Monoclinic Co2Pt2Cu3 from first principles

The starting structure is that of Co (Fm-3m), with 3/7 of the Co replaced by Cu and 2/7 of the Co replaced by Pt in one ordered arrangement.

Structure relaxed by r2SCAN in our DFT code. Also run on that structure: the hybrid HSE06 (our DFT code). Relaxed separately: PBEsol (our DFT code).

Computing times, on virtual CPUs of a shared AMD EPYC server
Method | k-points | One run
r2SCAN (our DFT code) | 13×13×6 | 3.6 min on 6 CPUs
r2SCAN (VASP) | 13×13×6 | not given
PBEsol (our DFT code) | 13×13×6 | 2 min on 2 CPUs
r2SCAN (our DFT code, second run) | 13×13×6 | 2.9 min on 2 CPUs
HSE06 (our DFT code) | 12×12×6 | 2.2 min on 16 CPUs
HISS (our DFT code) | 12×12×6 | 2 min on 16 CPUs
PBEsol+DMFT (w2dynamics) | 14×14×6 | not given
One run is the wall time to compute the 7-atom cell from scratch, at fixed geometry with those k-points, plus any analysis of its bands, orbitals and charges, which differs between methods. DMFT's k-points and times are for primitive cells, which can have fewer atoms, and one run covers its bands and all the iterations of its loop.

r2SCAN tends to overstate a metal's moments. HSE06 tends to make a metal's bands too wide and its moments too large, so a GGA is often nearer to measurement. Bulk Co2Pt2Cu3 was computed with parallel spins. At its relaxed geometry under PBEsol, the lower of two antiparallel starts ends about 20 meV per magnetic atom higher, and no other order was tried. That test may not hold for r2SCAN, which finds much larger moments.

Formation energy (eV/atom): r2SCAN gives −0.021, PBEsol gives 0.021
Spin moment per atom (μB): r2SCAN gives 0.63, HSE06 gives 0.71, PBEsol gives 0.54
Volume per atom (Å³): r2SCAN gives 12.76, PBEsol gives 12.37
Bulk modulus (GPa): PBEsol gives 207

It has no band gap in r2SCAN, and the states at the Fermi level are mainly Co d and Pt d. It has none in HSE06 or HISS either. Dynamical mean-field theory (PBEsol+DMFT in w2dynamics; U = 7.3 eV and J = 0.88 eV on Co d) describes the paramagnet at 600 K. Such results depend on U and J. The paramagnet is a metal whose quasiparticles are damped, so its mass enhancement is rough. It has a mass enhancement of 6.5 and unscreened d moments of up to 1.5 μB.

At 0 K, PBEsol finds no imaginary vibration at the zone centre.

data_Co2Pt2Cu3
_symmetry_space_group_name_H-M 'C2/m'
_symmetry_Int_Tables_number 12
_cell_length_a 11.103
_cell_length_b 2.672
_cell_length_c 6.454
_cell_angle_alpha 90
_cell_angle_beta 111.15
_cell_angle_gamma 90
loop_
_atom_site_label
_atom_site_fract_x
_atom_site_fract_y
_atom_site_fract_z
Co1 0.3561 0 0.0667
Cu1 0.0647 0 0.2078
Cu2 0 0.5 0.5
Pt1 0.2133 0 0.654